Relaxed structures: Zr2Si

A uniaxial stress strained Zr2Si along [110]. Positive strain is tensile. The atoms and the rest of the lattice relaxed, so that the only stress is the imposed one.

Zr2Si (I4/mcm), -2.4% uniaxial strain along [110], relaxed in r2SCAN (VASP):
{"group": "Fmmm", "cell": {"a": 5.325, "b": 9.155, "c": 9.43}, "sites": [["Si", "8f", 0.25, 0.25, 0.25], ["Zr", "8h", 0, 0.1585, 0.5], ["Zr", "8i", 0, 0, 0.1563]]}

Zr2Si (I4/mcm), -2.4% uniaxial strain along [110], relaxed in PBEsol (GPAW):
{"group": "Fmmm", "cell": {"a": 5.301, "b": 9.043, "c": 9.305}, "sites": [["Si", "8f", 0.25, 0.25, 0.25], ["Zr", "8h", 0, 0.1583, 0.5], ["Zr", "8i", 0, 0, 0.1564]]}

Zr2Si (I4/mcm), -1.2% uniaxial strain along [110], relaxed in r2SCAN (VASP):
{"group": "Fmmm", "cell": {"a": 5.307, "b": 9.267, "c": 9.405}, "sites": [["Si", "8f", 0.25, 0.25, 0.25], ["Zr", "8h", 0, 0.158, 0], ["Zr", "8i", 0, 0, 0.3431]]}

Zr2Si (I4/mcm), -1.2% uniaxial strain along [110], relaxed in PBEsol (GPAW):
{"group": "Fmmm", "cell": {"a": 5.278, "b": 9.154, "c": 9.288}, "sites": [["Si", "8f", 0.25, 0.25, 0.25], ["Zr", "8h", 0, 0.158, 0], ["Zr", "8i", 0, 0, 0.3431]]}

Zr2Si (I4/mcm), +1.2% uniaxial strain along [110], relaxed in r2SCAN (VASP):
{"group": "Fmmm", "cell": {"a": 5.278, "b": 9.353, "c": 9.492}, "sites": [["Si", "8f", 0.25, 0.25, 0.25], ["Zr", "8h", 0, 0.1582, 0.5], ["Zr", "8i", 0, 0, 0.157]]}

Zr2Si (I4/mcm), +1.2% uniaxial strain along [110], relaxed in PBEsol (GPAW):
{"group": "Fmmm", "cell": {"a": 5.245, "b": 9.24, "c": 9.376}, "sites": [["Si", "8f", 0.25, 0.25, 0.25], ["Zr", "8h", 0, 0.1582, 0.5], ["Zr", "8i", 0, 0, 0.1571]]}

Zr2Si (I4/mcm), +2.4% uniaxial strain along [110], relaxed in r2SCAN (VASP):
{"group": "Fmmm", "cell": {"a": 5.265, "b": 9.328, "c": 9.605}, "sites": [["Si", "8f", 0.25, 0.25, 0.25], ["Zr", "8h", 0, 0.1589, 0.5], ["Zr", "8i", 0, 0, 0.1564]]}

Zr2Si (I4/mcm), +2.4% uniaxial strain along [110], relaxed in PBEsol (GPAW):
{"group": "Fmmm", "cell": {"a": 5.23, "b": 9.217, "c": 9.487}, "sites": [["Si", "8f", 0.25, 0.25, 0.25], ["Zr", "8h", 0, 0.1589, 0.5], ["Zr", "8i", 0, 0, 0.1565]]}

Zr2Si (I4/mcm), +2.4% uniaxial strain along [110], other dimensions held, relaxed in r2SCAN (VASP):
{"group": "Fmmm", "cell": {"a": 5.292, "b": 9.38, "c": 9.605}, "sites": [["Si", "8f", 0.25, 0.25, 0.25], ["Zr", "8h", 0, 0.1587, 0.5], ["Zr", "8i", 0, 0, 0.1567]]}

Zr2Si (I4/mcm), +2.4% uniaxial strain along [110], other dimensions held, relaxed in PBEsol (GPAW):
{"group": "Fmmm", "cell": {"a": 5.26, "b": 9.265, "c": 9.487}, "sites": [["Si", "8f", 0.25, 0.25, 0.25], ["Zr", "8h", 0, 0.1588, 0.5], ["Zr", "8i", 0, 0, 0.1569]]}
